Relaxed structures from a DFT study of C on Ti's site in PbTiO3 (P4mm)

They can include metastable forms and reference structures, such as a clean host or a free molecule. Learned potentials proposed many of the starting structures, and made any amorphous part.

A periodic cell (1 C, 36 O, 12 Pb and 11 Ti atoms), relaxed in DD-RSH-CAM:
60
Lattice="7.6846 -3.8423 4.4826 3.8423 7.6846 -4.4826 -3.8423 7.6846 4.4826" pbc="T T T"
Pb 4.01 7.613 -4.276
O 3.81 5.662 -2.75
Ti 5.736 5.693 -2.192
O 1.956 1.796 -0.694
O 1.89 9.666 -0.673
O 1.89 5.724 -0.608
O 5.696 5.708 -0.454
Pb -0.037 7.689 0.092
Pb 3.826 7.677 0.091
Pb 7.65 7.678 0.088
Pb -0.03 11.511 0.126
Pb 3.855 3.646 0.229
Pb 7.718 3.802 0.153
Pb 3.769 11.659 0.24
O 7.746 1.934 1.647
O 0.004 5.745 1.635
O 5.7 7.692 1.597
O 0.003 9.576 1.648
O 3.838 9.616 1.649
O 1.899 -0.286 1.675
O 4.095 1.885 1.662
O 5.841 3.848 1.698
O 9.69 3.886 1.738
O 3.758 5.652 1.697
O 7.686 5.805 1.664
O 1.937 7.68 1.696
O 1.895 11.506 1.682
O 5.888 -0.056 1.795
O 0.134 2.136 1.784
O 1.721 3.67 1.835
Ti 5.707 5.745 2.063
Ti 9.521 5.778 2.111
Ti 1.925 9.609 2.13
Ti 5.828 1.899 2.176
Ti 9.629 1.892 2.167
Ti 1.873 5.85 2.157
Ti 5.748 9.606 2.154
C 1.178 2.624 2.39
O 1.589 2.159 3.448
O -2.023 5.729 3.714
O 5.74 5.768 3.774
O 1.969 9.658 3.83
O 5.882 -1.937 3.92
O 5.862 1.891 3.924
O 1.896 5.785 3.851
O 5.796 9.583 3.854
Pb 7.6 0.063 4.45
Pb 3.794 3.853 4.559
Pb 3.834 7.637 4.641
Pb -0.119 7.756 4.83
O 5.75 -0.01 6.034
O 3.783 1.884 6.037
O 5.749 3.813 6.051
O 3.851 5.679 6.114
O 1.935 3.808 6.151
O 5.72 7.646 6.17
O 0.031 5.679 6.359
Ti 5.734 1.906 6.496
Ti 5.772 5.719 6.581
Ti 1.96 5.729 6.691

A periodic cell (1 C, 36 O, 12 Pb and 11 Ti atoms, charge -1, net moment 1 μB), relaxed in DD-RSH-CAM:
60
Lattice="7.6846 -3.8423 4.4826 3.8423 7.6846 -4.4826 -3.8423 7.6846 4.4826" pbc="T T T"
O 3.82 5.667 -2.794
Ti 5.76 5.683 -2.25
O 1.948 1.867 -0.693
O 1.875 5.795 -0.682
O 1.87 9.619 -0.661
O 5.774 5.73 -0.519
Pb 7.659 3.815 0.123
Pb 0.13 3.936 0.121
Pb -0.009 7.691 0.117
Pb 7.709 7.665 0.086
Pb -0.008 11.496 0.124
Pb 0.149 15.243 0.116
Pb 3.812 7.594 0.158
Pb 3.833 11.622 0.163
Pb 3.735 3.696 0.327
O 1.904 -0.293 1.61
O 7.731 1.934 1.616
O 1.899 4.098 1.624
O 1.933 7.71 1.647
O 5.787 7.705 1.612
O 1.93 11.497 1.641
O 4.116 1.899 1.682
O 9.665 3.872 1.673
O -0.022 5.839 1.68
O 7.703 5.809 1.655
O 0.004 9.595 1.663
O 3.871 9.6 1.655
O 5.874 -0.044 1.775
O 0.114 1.91 1.841
O 5.86 3.872 1.758
O 3.864 5.82 1.761
Ti 9.622 1.918 2.097
Ti 5.748 5.765 2.119
Ti 9.517 5.753 2.124
Ti 1.949 9.601 2.114
Ti 5.766 9.59 2.146
Ti 5.848 1.908 2.21
Ti 1.897 5.819 2.211
C 1.259 1.904 2.393
O 1.551 1.906 3.563
O -2.008 5.724 3.724
O 5.786 5.795 3.835
O 2.015 9.618 3.811
O 5.848 -1.968 3.868
O 1.915 5.77 3.942
O 5.822 9.596 3.852
O 5.876 1.894 3.952
Pb 3.833 3.865 4.579
Pb 3.807 7.649 4.625
Pb -0.088 7.782 4.81
O 3.821 1.882 6.038
O 5.826 -0.045 6.092
O 1.956 3.786 6.112
O 5.725 3.838 6.079
O 3.859 5.695 6.1
O 5.724 7.662 6.151
O 0.04 5.675 6.276
Ti 5.758 1.907 6.502
Ti 1.963 5.739 6.647
Ti 5.778 5.75 6.572

A periodic cell (1 C, 36 O, 12 Pb and 11 Ti atoms, charge -2), relaxed in DD-RSH-CAM:
60
Lattice="7.6846 -3.8423 4.4826 3.8423 7.6846 -4.4826 -3.8423 7.6846 4.4826" pbc="T T T"
Pb 3.933 7.766 -4.208
O 3.805 5.665 -2.754
Ti 5.739 5.665 -2.276
O 1.923 1.894 -0.692
O 1.912 5.807 -0.641
O 1.867 9.604 -0.569
O 5.768 5.698 -0.546
Pb 7.67 3.819 0.129
Pb 3.813 7.582 0.13
Pb 7.772 7.62 0.121
Pb -0.014 7.653 0.122
Pb -0.025 11.538 0.11
Pb 3.791 11.612 0.108
Pb 0.107 3.73 0.292
Pb 3.76 3.726 0.311
O 1.913 -0.312 1.627
O -0.28 1.903 1.622
O 4.16 1.904 1.631
O 7.709 1.878 1.634
O 7.665 5.793 1.614
O 1.94 7.705 1.602
O 5.793 7.717 1.615
O 3.88 9.6 1.584
O 1.924 11.493 1.587
O 5.836 -0.051 1.74
O 9.518 3.802 1.725
O 1.929 4.127 1.656
O -0.027 5.84 1.736
O 3.87 5.845 1.729
O -0.005 9.595 1.654
O 5.851 3.863 1.766
Ti 1.945 9.6 2.043
Ti 9.609 1.903 2.143
Ti 5.765 5.772 2.107
Ti 5.768 9.603 2.137
Ti 5.865 1.895 2.229
Ti 9.533 5.734 2.183
Ti 1.887 5.841 2.211
C 1.925 1.904 2.464
O 1.908 1.904 3.602
O 2.028 9.599 3.736
O 5.716 -1.98 3.795
O -1.972 5.699 3.77
O 5.793 5.8 3.824
O 5.754 9.586 3.838
O 1.924 5.809 3.944
O 5.824 1.913 3.961
Pb 3.891 3.894 4.616
Pb 3.798 7.674 4.616
Pb -0.101 7.776 4.776
O 3.809 1.936 6.074
O 1.937 3.797 6.072
O 5.734 3.855 6.097
O 3.854 5.709 6.111
O 5.728 7.657 6.143
O 5.687 0.009 6.16
O 0.009 5.653 6.179
Ti 5.739 1.915 6.553
Ti 1.919 5.73 6.58
Ti 5.777 5.765 6.567

A periodic cell (36 O, 12 Pb and 12 Ti atoms), relaxed in HSE06:
60
Lattice="7.6846 -3.8423 4.4826 3.8423 7.6846 -4.4826 -3.8423 7.6846 4.4826" pbc="T T T"
Pb 3.831 7.678 -4.352
O 3.813 5.743 -2.814
Ti 5.733 5.749 -2.338
O 1.898 1.895 -0.631
O 1.902 5.744 -0.63
O 5.699 5.713 -0.616
O 1.909 9.595 -0.633
Pb -0.019 3.824 0.123
Pb 7.672 3.823 0.126
Pb 3.857 3.868 0.106
Pb -0.019 7.669 0.124
Pb 3.816 7.688 0.121
Pb 7.664 7.674 0.127
Pb -0.026 11.515 0.133
Pb 3.815 11.518 0.132
O 1.887 -0.026 1.676
O 5.739 -0.014 1.671
O -0.025 1.902 1.666
O 3.819 1.901 1.67
O 7.664 1.903 1.661
O 1.898 3.828 1.671
O 5.736 3.829 1.663
O 9.578 3.831 1.672
O 3.817 5.748 1.665
O -0.024 5.75 1.666
O 7.66 5.752 1.669
O 1.9 7.673 1.662
O 5.736 7.673 1.665
O -0.027 9.589 1.668
O 3.819 9.593 1.668
O 1.891 11.512 1.667
Ti 1.91 1.917 2.127
Ti 5.732 1.911 2.127
Ti 9.579 1.906 2.132
Ti 1.903 5.741 2.129
Ti 5.745 5.758 2.127
Ti 9.593 5.752 2.13
Ti 1.895 9.587 2.129
Ti 5.745 9.597 2.129
O 1.899 1.913 3.848
O 5.745 1.905 3.845
O 1.9 5.752 3.846
O 5.741 5.753 3.844
O 5.741 9.591 3.847
O 5.743 -1.927 3.856
O -1.935 5.749 3.854
O 1.895 9.587 3.85
Pb 3.819 3.834 4.603
Pb -0.024 7.671 4.61
Pb 3.814 7.675 4.603
O 5.736 -0.011 6.147
O 3.82 1.902 6.147
O 1.896 3.833 6.151
O 5.738 3.832 6.151
O -0.03 5.745 6.165
O 3.819 5.749 6.156
O 5.735 7.67 6.154
Ti 5.743 1.912 6.617
Ti 1.899 5.749 6.619
Ti 5.735 5.75 6.619

A periodic cell (36 O, 12 Pb and 12 Ti atoms), relaxed in DD-RSH-CAM:
60
Lattice="7.6846 -3.8423 4.4826 3.8423 7.6846 -4.4826 -3.8423 7.6846 4.4826" pbc="T T T"
Pb 3.833 7.673 -4.339
O 3.816 5.74 -2.813
Ti 5.737 5.75 -2.347
O 1.893 1.892 -0.64
O 1.897 5.747 -0.646
O 5.708 5.716 -0.637
O 1.91 9.592 -0.648
Pb -0.022 3.828 0.132
Pb 7.676 3.824 0.142
Pb 3.851 3.861 0.116
Pb -0.021 7.667 0.139
Pb 3.818 7.687 0.133
Pb 7.668 7.673 0.146
Pb -0.022 11.512 0.146
Pb 3.812 11.517 0.145
O 1.891 -0.022 1.681
O 5.74 -0.017 1.662
O -0.024 1.902 1.664
O 3.817 1.9 1.665
O 7.667 1.904 1.659
O 1.897 3.829 1.665
O 5.735 3.826 1.655
O 9.581 3.827 1.668
O -0.023 5.748 1.664
O 3.819 5.743 1.654
O 7.661 5.747 1.664
O 1.899 7.675 1.659
O 5.737 7.67 1.662
O -0.023 9.588 1.667
O 3.818 9.591 1.664
O 1.895 11.509 1.667
Ti 1.909 1.92 2.126
Ti 5.734 1.907 2.119
Ti 9.582 1.904 2.131
Ti 1.904 5.743 2.121
Ti 9.59 5.747 2.127
Ti 5.748 5.755 2.122
Ti 1.895 9.588 2.128
Ti 5.742 9.592 2.126
O 5.746 -1.932 3.84
O 1.906 1.915 3.832
O 5.742 1.905 3.825
O -1.936 5.748 3.834
O 1.906 5.753 3.828
O 5.743 5.751 3.827
O 1.904 9.584 3.834
O 5.738 9.584 3.831
Pb 3.822 3.833 4.617
Pb -0.026 7.668 4.623
Pb 3.822 7.673 4.62
O 5.739 -0.015 6.146
O 3.818 1.902 6.148
O 1.896 3.83 6.153
O 5.738 3.827 6.15
O -0.025 5.743 6.161
O 3.821 5.747 6.153
O 5.742 7.668 6.156
Ti 5.742 1.906 6.609
Ti 1.901 5.75 6.617
Ti 5.738 5.744 6.62
